SrSb4 (P21/c)

This crystal was modelled from CaP4 (P21/c) by replacing P by Sb, then replacing Ca by Sr.

PBEsol: plane-wave DFT (VASP), gave the structure
HSE06: hybrid DFT (VASP), at the PBEsol geometry
PET-MAD-S 1.6: machine-learned potential, relaxed for itself
r2SCAN: meta-GGA DFT (VASP), relaxed for itself

Computing times, on virtual CPUs of a shared Intel Xeon server
Method | k-points | One run
PBEsol (VASP) | 6×5×4 | 4 min on 2 CPUs
r2SCAN (VASP) | 6×5×4 | 2.7 min on 8 CPUs
HSE03 (VASP) | 3×3×2 | 5.4 min on 12 CPUs
HSE06 (VASP) | 3×3×2 | 6.6 min on 12 CPUs
PET-MAD-S 1.6 | n/a | under 1 s on 1 CPU
One run is the wall time to compute the 10-atom cell from scratch, at fixed geometry with those k-points, plus any analysis of its bands, orbitals and charges, which differs between methods.

Spin-orbit coupling is left out of the properties listed below, though the crystal holds Sb.

The crystal is monoclinic (P21/c). Its primitive cell in POSCAR format:
SrSb4
1.0
6.3018 0 0.084
0 6.2455 0
-1.0613 0 9.7294
Sb Sr
8 2
Direct
0.2428 0.7343 0.2581
0.7572 0.2657 0.7419
0.7572 0.2343 0.2419
0.2428 0.7657 0.7581
0.3817 0.1078 0.5998
0.6183 0.8922 0.4002
0.6183 0.6078 0.9002
0.3817 0.3922 0.0998
0 0.5 0.5
0 0 0

Sr has 6 Sb at 3.28 to 3.51 Å.

Property | PBEsol | HSE06 | PET-MAD-S 1.6 | r2SCAN
Band gap (eV) | 0.26 | 0.81 | n/a | 0.63
Formation energy (eV/atom) | −0.235 | n/a | −0.393 | −0.399
Volume per atom (Å³) | 38.35 | n/a | 39.69 | 40.02
Bulk modulus (GPa) | 25 | n/a | 27 | 27
Harmonic-mean electron mass (m_e) | n/a | n/a | n/a | 0.506
Shear modulus (GPa) | 6 | n/a | 8 | 9
Debye temperature from elasticity (K) | 114 | n/a | 128 | 136
Highest TO phonon at Γ (cm⁻¹) | n/a | n/a | 184 | 186

At 0 K, r2SCAN finds no imaginary vibration at the zone centre.